Relaxed structures: AgCu3Ni2Sn2

A uniaxial stress strained AgCu3Ni2Sn2 along [100]. Positive strain is tensile. Indices refer to the conventional cell of the ordered crystal (Pmm2). On the tetragonal axes of the simpler crystal in which Ni and Cu aren't told apart, [100] is of the type <100>. The atoms and the rest of the lattice relaxed, so that the only stress is the imposed one.

AgCu3Ni2Sn2 (Pmm2), relaxed in PBEsol (VASP):
{"group": "Pmm2", "cell": {"a": 3.893, "b": 3.913, "c": 7.377}, "sites": [["Ag", "1d", 0.5, 0.5, 0.9984], ["Cu", "1b", 0, 0.5, 0.739], ["Cu", "1c", 0.5, 0, 0.2609], ["Cu", "1c", 0.5, 0, 0.7394], ["Ni", "1a", 0, 0, 0.4975], ["Ni", "1b", 0, 0.5, 0.2596], ["Sn", "1a", 0, 0, 0.0111], ["Sn", "1d", 0.5, 0.5, 0.494]]}

AgCu3Ni2Sn2 (Pmm2), -0.75% uniaxial strain along [100], relaxed in r2SCAN (VASP):
{"group": "Pmm2", "cell": {"a": 3.98, "b": 4.014, "c": 7.149}, "sites": [["Ag", "1d", 0.5, 0.5, 0.9991], ["Cu", "1b", 0, 0.5, 0.738], ["Cu", "1c", 0.5, 0, 0.2621], ["Cu", "1c", 0.5, 0, 0.7379], ["Ni", "1a", 0, 0, 0.4977], ["Ni", "1b", 0, 0.5, 0.2609], ["Sn", "1a", 0, 0, 0.0106], ["Sn", "1d", 0.5, 0.5, 0.4937]]}

AgCu3Ni2Sn2 (Pmm2), -0.75% uniaxial strain along [100], relaxed in PBEsol (VASP):
{"group": "Pmm2", "cell": {"a": 3.864, "b": 3.908, "c": 7.434}, "sites": [["Ag", "1d", 0.5, 0.5, 0.9979], ["Cu", "1b", 0, 0.5, 0.7392], ["Cu", "1c", 0.5, 0, 0.261], ["Cu", "1c", 0.5, 0, 0.7396], ["Ni", "1a", 0, 0, 0.4974], ["Ni", "1b", 0, 0.5, 0.2594], ["Sn", "1a", 0, 0, 0.0115], ["Sn", "1d", 0.5, 0.5, 0.4941]]}

AgCu3Ni2Sn2 (Pmm2), +0.75% uniaxial strain along [100], relaxed in r2SCAN (VASP):
{"group": "Pmm2", "cell": {"a": 4.031, "b": 4.041, "c": 7.031}, "sites": [["Ag", "1d", 0.5, 0.5, 0.0006], ["Cu", "1b", 0, 0.5, 0.2619], ["Cu", "1b", 0, 0.5, 0.7385], ["Cu", "1c", 0.5, 0, 0.2625], ["Ni", "1a", 0, 0, 0.5027], ["Ni", "1c", 0.5, 0, 0.7381], ["Sn", "1a", 0, 0, 0.9894], ["Sn", "1d", 0.5, 0.5, 0.5063]]}

AgCu3Ni2Sn2 (Pmm2), +0.75% uniaxial strain along [100], relaxed in PBEsol (VASP):
{"group": "Pmm2", "cell": {"a": 3.915, "b": 3.923, "c": 7.328}, "sites": [["Ag", "1d", 0.5, 0.5, 0.0013], ["Cu", "1b", 0, 0.5, 0.2606], ["Cu", "1b", 0, 0.5, 0.7393], ["Cu", "1c", 0.5, 0, 0.2611], ["Ni", "1a", 0, 0, 0.5025], ["Ni", "1c", 0.5, 0, 0.7401], ["Sn", "1a", 0, 0, 0.9891], ["Sn", "1d", 0.5, 0.5, 0.506]]}

AgCu3Ni2Sn2 (Pmm2), +1.5% uniaxial strain along [100], relaxed in r2SCAN (VASP):
{"group": "Pmm2", "cell": {"a": 4.041, "b": 4.071, "c": 6.971}, "sites": [["Ag", "1d", 0.5, 0.5, 0.0006], ["Cu", "1b", 0, 0.5, 0.2624], ["Cu", "1b", 0, 0.5, 0.738], ["Cu", "1c", 0.5, 0, 0.2631], ["Ni", "1a", 0, 0, 0.5023], ["Ni", "1c", 0.5, 0, 0.7379], ["Sn", "1a", 0, 0, 0.9894], ["Sn", "1d", 0.5, 0.5, 0.5063]]}

AgCu3Ni2Sn2 (Pmm2), +1.5% uniaxial strain along [100], relaxed in PBEsol (VASP):
{"group": "Pmm2", "cell": {"a": 3.928, "b": 3.952, "c": 7.256}, "sites": [["Ag", "1d", 0.5, 0.5, 0.0009], ["Cu", "1b", 0, 0.5, 0.2607], ["Cu", "1b", 0, 0.5, 0.7395], ["Cu", "1c", 0.5, 0, 0.2613], ["Ni", "1a", 0, 0, 0.5024], ["Ni", "1c", 0.5, 0, 0.7398], ["Sn", "1a", 0, 0, 0.9894], ["Sn", "1d", 0.5, 0.5, 0.506]]}

AgCu3Ni2Sn2 (Pmm2), +1.5% uniaxial strain along [100], other dimensions held, relaxed in r2SCAN (VASP):
{"group": "Pmm2", "cell": {"a": 4.024, "b": 4.071, "c": 7.084}, "sites": [["Ag", "1d", 0.5, 0.5, 0.0005], ["Cu", "1b", 0, 0.5, 0.2619], ["Cu", "1b", 0, 0.5, 0.7387], ["Cu", "1c", 0.5, 0, 0.2631], ["Ni", "1a", 0, 0, 0.5031], ["Ni", "1c", 0.5, 0, 0.7376], ["Sn", "1a", 0, 0, 0.9888], ["Sn", "1d", 0.5, 0.5, 0.5064]]}

AgCu3Ni2Sn2 (Pmm2), +1.5% uniaxial strain along [100], other dimensions held, relaxed in PBEsol (VASP):
{"group": "Pmm2", "cell": {"a": 3.912, "b": 3.952, "c": 7.377}, "sites": [["Ag", "1d", 0.5, 0.5, 0.0013], ["Cu", "1b", 0, 0.5, 0.2606], ["Cu", "1b", 0, 0.5, 0.7395], ["Cu", "1c", 0.5, 0, 0.2615], ["Ni", "1a", 0, 0, 0.5027], ["Ni", "1c", 0.5, 0, 0.7397], ["Sn", "1a", 0, 0, 0.9885], ["Sn", "1d", 0.5, 0.5, 0.5061]]}
